Relaxed structures: Cd4ZnO5

Films of Cd4ZnO5 with (11-20) faces were cut to different thicknesses. Each has the bulk's composition, and bare surfaces. Indices refer to the conventional cell of the ordered crystal (R3m). The in-plane lattice was held at the bulk's, and all atoms relaxed.

Cd4ZnO5 (R3m), relaxed in PBEsol:
{"group": "R3m", "cell": {"a": 3.478, "c": 43.481}, "sites": [["Cd", "3a", 0, 0, 0.0002], ["Cd", "3a", 0, 0, 0.1953], ["Cd", "3a", 0, 0, 0.4027], ["Cd", "3a", 0, 0, 0.5977], ["O", "3a", 0, 0, 0.0501], ["O", "3a", 0, 0, 0.2452], ["O", "3a", 0, 0, 0.4531], ["O", "3a", 0, 0, 0.6476], ["O", "3a", 0, 0, 0.843], ["Zn", "3a", 0, 0, 0.7985]]}

The (11-20) surface of Cd4ZnO5 (R3m), 3.5 Å film, relaxed in PBEsol:
20
Lattice="14.632 0 0 -0.8265 5.9663 0 0 0 14.7388" pbc="T T F"
O 6.176 5.032 6.38
O 12.438 1.149 6.519
O 3.988 1.503 6.825
Cd 14.123 2.245 6.807
Zn 7.896 5.212 6.902
Cd 11.007 2.627 6.95
O 0.668 3.926 7.03
Cd 1.99 5.677 6.972
Cd 5.291 3.239 7.054
O 9.204 3.796 7.157
O 9.617 0.813 7.582
Cd 5.704 0.256 7.685
O 1.081 0.943 7.709
Zn 8.31 2.229 7.837
Cd 2.403 2.694 7.767
Cd 10.594 5.61 7.788
O 3.575 4.486 7.913
Cd 13.71 5.228 7.932
O 12.025 4.132 8.22
O 6.589 2.049 8.359

The (11-20) surface of Cd4ZnO5 (R3m), 5.2 Å film, relaxed in PBEsol:
30
Lattice="14.632 0 0 -0.8265 5.9663 0 0 0 16.4775" pbc="T T F"
O 3.675 1.493 6.434
O 12.125 2.599 6.433
O 0.169 5.015 6.427
O 6.374 3.899 6.466
Cd 5.676 1.96 6.633
Cd 14.124 3.073 6.64
Cd 2.155 5.523 6.627
O 9.466 0.13 6.71
Cd 11.461 0.66 6.663
Zn 8.117 4.32 6.896
O 6.759 0.932 8.239
Zn 8.69 1.156 8.239
O 0.601 2.053 8.239
Cd 2.753 2.381 8.239
O 9.027 3.147 8.239
Cd 11.2 3.489 8.239
O 3.243 4.493 8.239
Cd 5.379 4.804 8.239
O 11.759 5.577 8.239
Cd -0.731 5.908 8.239
Zn 8.117 4.32 9.581
O 9.466 0.13 9.768
Cd 11.461 0.66 9.814
Cd 5.676 1.96 9.844
Cd 14.124 3.073 9.838
Cd 2.155 5.523 9.85
O 3.675 1.493 10.043
O 12.125 2.599 10.045
O 6.374 3.899 10.012
O 0.169 5.015 10.051

The (11-20) surface of Cd4ZnO5 (R3m), 5.2 Å film, relaxed in r2SCAN:
30
Lattice="14.6877 0.001 0 -0.8292 5.9859 0 0 0 16.4775" pbc="T T F"
O 3.702 1.501 6.448
O 12.176 2.596 6.449
O 0.168 5.03 6.436
O 6.395 3.914 6.48
Cd 11.513 0.644 6.638
Cd 5.72 1.954 6.608
Cd 14.187 3.074 6.616
Cd 2.165 5.544 6.599
O 9.503 0.135 6.72
Zn 8.143 4.344 6.886
O 6.787 0.94 8.239
Zn 8.719 1.173 8.239
O 0.599 2.064 8.239
Cd 2.76 2.402 8.239
O 9.046 3.171 8.239
Cd 11.23 3.498 8.239
O 3.236 4.524 8.239
Cd 5.38 4.828 8.239
O 11.794 5.594 8.239
Cd -0.746 5.933 8.239
Zn 8.143 4.344 9.591
O 9.503 0.135 9.757
Cd 11.513 0.644 9.84
Cd 5.72 1.954 9.869
Cd 14.187 3.074 9.861
Cd 2.165 5.544 9.878
O 3.702 1.501 10.03
O 12.176 2.596 10.029
O 6.395 3.914 9.997
O 0.168 5.03 10.041

The (11-20) surface of Cd4ZnO5 (R3m), 7.0 Å film, relaxed in PBEsol:
40
Lattice="14.632 0 0 -0.8265 5.9663 0 0 0 18.2163" pbc="T T F"
O 3.692 1.497 6.393
O 12.108 2.6 6.357
O 6.389 3.924 6.441
O 0.147 5.012 6.383
Cd 2.119 5.55 6.65
Cd 5.678 1.992 6.697
Cd 14.101 3.069 6.667
O 9.47 0.104 6.846
Cd 11.452 0.684 6.758
Zn 8.1 4.293 7.047
Cd 2.737 2.407 8.127
Cd 11.186 3.496 8.125
Cd 5.343 4.856 8.112
O 0.589 2.058 8.218
O 3.209 4.526 8.231
Cd -0.744 5.909 8.157
O 6.735 0.977 8.297
Zn 8.672 1.167 8.256
O 9.028 3.141 8.293
O 11.745 5.583 8.288
O 9.441 0.158 9.923
O 12.158 2.6 9.928
O 6.322 3.96 9.919
O 3.622 1.542 9.986
Zn 8.259 4.15 9.961
O 0.176 5.042 9.998
Cd 11.6 0.513 10.091
Cd 5.756 1.873 10.104
Cd -0.331 2.925 10.06
Cd 2.324 5.39 10.09
Zn 8.514 1.309 11.169
O 9.057 3.087 11.37
Cd 14.515 0.086 11.55
Cd 11.039 3.667 11.459
Cd 5.265 4.976 11.52
Cd 2.533 2.567 11.567
O 6.802 0.94 11.776
O 0.56 2.029 11.833
O 3.279 4.48 11.823
O 11.695 5.583 11.859

The (11-20) surface of Cd4ZnO5 (R3m), 7.0 Å film, relaxed in r2SCAN:
40
Lattice="14.6877 0.001 0 -0.8292 5.9859 0 0 0 18.2163" pbc="T T F"
O 3.717 1.505 6.405
O 12.157 2.598 6.368
O 6.411 3.943 6.449
O 0.151 5.026 6.392
Cd 14.164 3.071 6.628
Cd 2.137 5.566 6.614
Cd 11.507 0.662 6.72
Cd 5.721 1.992 6.661
O 9.512 0.107 6.861
Zn 8.131 4.313 7.033
Cd 2.741 2.425 8.127
Cd 11.22 3.499 8.129
Cd 5.356 4.882 8.117
O 0.585 2.067 8.208
O 3.212 4.552 8.224
Cd -0.753 5.929 8.162
O 6.76 0.989 8.293
Zn 8.7 1.18 8.256
O 9.05 3.16 8.288
O 11.784 5.596 8.281
O 9.464 0.167 9.928
O 12.198 2.603 9.935
O 6.346 3.982 9.924
O 3.627 1.559 9.992
Zn 8.285 4.173 9.961
O 0.17 5.06 10.008
Cd 11.634 0.506 10.087
Cd 5.77 1.889 10.099
Cd -0.338 2.936 10.054
Cd 2.326 5.418 10.09
Zn 8.545 1.32 11.183
O 9.097 3.099 11.355
Cd 11.093 3.655 11.496
Cd 14.579 0.078 11.588
Cd 2.552 2.573 11.603
Cd 5.307 4.985 11.555
O 6.826 0.95 11.767
O 0.566 2.034 11.824
O 3.302 4.498 11.812
O 11.743 5.591 11.848
